Relaxed structures: HfSnSe4

Hydrostatic pressure was applied to HfSnSe4. The atoms and the lattice relaxed at each pressure.

HfSnSe4 (P4/mmm), unstable to distortion according to a learned potential, relaxed in r2SCAN (VASP):
{"group": "P4/mmm", "cell": {"a": 4.633, "c": 6.902}, "sites": [["Hf", "1d", 0.5, 0.5, 0.5], ["Se", "4i", 0, 0.5, 0.2727], ["Sn", "1a", 0, 0, 0]]}

HfSnSe4 (P4/mmm), at 1 GPa, relaxed in r2SCAN (VASP):
{"group": "P4/mmm", "cell": {"a": 4.615, "c": 6.855}, "sites": [["Hf", "1d", 0.5, 0.5, 0.5], ["Se", "4i", 0, 0.5, 0.2717], ["Sn", "1a", 0, 0, 0]]}

HfSnSe4 (P4/mmm), at 2 GPa, relaxed in r2SCAN (VASP):
{"group": "P4/mmm", "cell": {"a": 4.597, "c": 6.814}, "sites": [["Hf", "1d", 0.5, 0.5, 0.5], ["Se", "4i", 0, 0.5, 0.2709], ["Sn", "1a", 0, 0, 0]]}

HfSnSe4 (P4/mmm), at 2 GPa, relaxed in PBE (GPAW):
{"group": "P4/mmm", "cell": {"a": 4.602, "c": 6.918}, "sites": [["Hf", "1d", 0.5, 0.5, 0.5], ["Se", "4i", 0, 0.5, 0.2715], ["Sn", "1a", 0, 0, 0]]}

HfSnSe4 (P4/mmm), at 4 GPa, relaxed in r2SCAN (VASP):
{"group": "P4/mmm", "cell": {"a": 4.602, "c": 6.621}, "sites": [["Hf", "1d", 0.5, 0.5, 0.5], ["Se", "4i", 0, 0.5, 0.2688], ["Sn", "1a", 0, 0, 0]]}

HfSnSe4 (P4/mmm), at 4 GPa, relaxed in PBE (GPAW):
{"group": "P4/mmm", "cell": {"a": 4.568, "c": 6.837}, "sites": [["Hf", "1d", 0.5, 0.5, 0.5], ["Se", "4i", 0, 0.5, 0.27], ["Sn", "1a", 0, 0, 0]]}
